Relaxed structures: Sc2TaNbO8

In Sc2TaNbO8, every Sc atom was replaced by Al, Y or Lu. Each began in the structure of Sc2TaNbO8, and the atoms and the lattice relaxed within its symmetry.

Al2TaNbO8 (P2), relaxed in PBEsol (VASP):
{"group": "P2", "cell": {"a": 4.534, "b": 5.45, "c": 4.878, "beta": 91.58}, "sites": [["Al", "1a", 0, 0.1566, 0], ["Al", "1b", 0, 0.8462, 0.5], ["Nb", "1c", 0.5, 0.6873, 0], ["O", "2e", 0.2225, 0.8878, 0.1781], ["O", "2e", 0.2238, 0.1092, 0.6782], ["O", "2e", 0.2659, 0.3816, 0.1623], ["O", "2e", 0.2675, 0.6174, 0.6628], ["Ta", "1d", 0.5, 0.3179, 0.5]]}

Y2TaNbO8 (P2), held on the lattice of Sc2TaNbO8, relaxed in PBEsol (VASP):
{"group": "P2", "cell": {"a": 4.808, "b": 5.673, "c": 5.091, "beta": 91.31}, "sites": [["Nb", "1c", 0.5, 0.2949, 0], ["O", "2e", 0.2517, 0.0878, 0.839], ["O", "2e", 0.2539, 0.9144, 0.3374], ["O", "2e", 0.2551, 0.5566, 0.7444], ["O", "2e", 0.2631, 0.4432, 0.2459], ["Ta", "1d", 0.5, 0.7005, 0.5], ["Y", "1a", 0, 0.7717, 0], ["Y", "1b", 0, 0.229, 0.5]]}
